Relaxed structures: VSn

Films of VSn were cut with (001), (110) or (101) faces. Each has the bulk's composition, and bare surfaces. The in-plane lattice was held at the bulk's, and all atoms relaxed.

The (001) surface of VSn (I4/mmm), 14.8 Å film, relaxed in r2SCAN (VASP):
8
Lattice="3.1963 0 0 0 3.1963 0 0 0 24.9929" pbc="T T F"
Sn 1.598 1.598 6.47
V 0 0 8.192
V 1.598 1.598 9.359
Sn 0 0 11.063
Sn 0 0 13.93
V 1.598 1.598 15.634
V 0 0 16.801
Sn 1.598 1.598 18.523

The (001) surface of VSn (I4/mmm), 14.8 Å film, relaxed in PBEsol (VASP):
8
Lattice="3.1676 0 0 0 3.1676 0 0 0 24.9929" pbc="T T F"
Sn 1.584 1.584 6.489
V 0 0 8.223
V 1.584 1.584 9.36
Sn 0 0 11.074
Sn 0 0 13.919
V 1.584 1.584 15.633
V 0 0 16.77
Sn 1.584 1.584 18.504

The (110) surface of VSn (I4/mmm), 9.0 Å film, relaxed in r2SCAN (VASP):
16
Lattice="4.5202 0 0 -2.2601 7.4575 0 0 0 19.7144" pbc="T T F"
Sn 0 1.53 6.214
Sn 2.26 5.928 6.214
V 2.26 3.205 6.651
V 0 4.252 6.651
Sn 2.26 1.421 8.707
V 0 3.138 8.717
V 2.26 4.319 8.717
Sn 0 6.036 8.707
Sn 0 1.421 11.008
V 2.26 3.138 10.997
V 0 4.319 10.997
Sn 2.26 6.036 11.008
V 0 3.205 13.063
V 2.26 4.252 13.063
Sn 2.26 1.53 13.501
Sn 0 5.928 13.501

The (110) surface of VSn (I4/mmm), 9.0 Å film, relaxed in PBEsol (VASP):
16
Lattice="4.4797 0 0 -2.2399 7.4225 0 0 0 19.7144" pbc="T T F"
Sn 0 1.5 6.278
Sn 2.24 5.922 6.278
V 2.24 3.214 6.676
V 0 4.209 6.676
Sn 2.24 1.409 8.713
V 0 3.14 8.731
V 2.24 4.283 8.731
Sn 0 6.014 8.713
Sn 0 1.409 11.001
V 2.24 3.14 10.984
V 0 4.283 10.984
Sn 2.24 6.014 11.001
V 0 3.214 13.039
V 2.24 4.209 13.039
Sn 2.24 1.5 13.437
Sn 0 5.922 13.437

The (101) surface of VSn (I4/mmm), 12.4 Å film, relaxed in r2SCAN (VASP):
16
Lattice="3.1963 0 0 -1.5981 7.6268 0 0 0 24.0705" pbc="T T F"
V 0 3.216 6.687
Sn 0 5.875 6.967
Sn 1.598 1.12 7.482
V 1.598 3.897 8.346
V 0 2.388 9.569
Sn 0 5.25 10.219
Sn 1.598 0.404 10.76
V 1.598 3.185 11.367
V 0 1.787 12.703
Sn 0 4.568 13.311
Sn 0 7.348 13.851
V 1.598 2.584 14.501
V 0 1.075 15.725
Sn 0 3.852 16.588
Sn 0 6.724 17.104
V 1.598 1.756 17.384

The (101) surface of VSn (I4/mmm), 12.4 Å film, relaxed in PBEsol (VASP):
16
Lattice="3.1676 0 0 -1.5838 7.5896 0 0 0 24.0705" pbc="T T F"
V 0 3.193 6.736
Sn 0 5.849 7.005
Sn 1.584 1.111 7.537
V 1.584 3.872 8.367
V 0 2.39 9.597
Sn 0 5.223 10.238
Sn 1.584 0.404 10.76
V 1.584 3.167 11.377
V 0 1.78 12.693
Sn 0 4.544 13.311
Sn 0 7.314 13.833
V 1.584 2.558 14.474
V 0 1.075 15.704
Sn 0 3.836 16.534
Sn 0 6.687 17.065
V 1.584 1.754 17.335
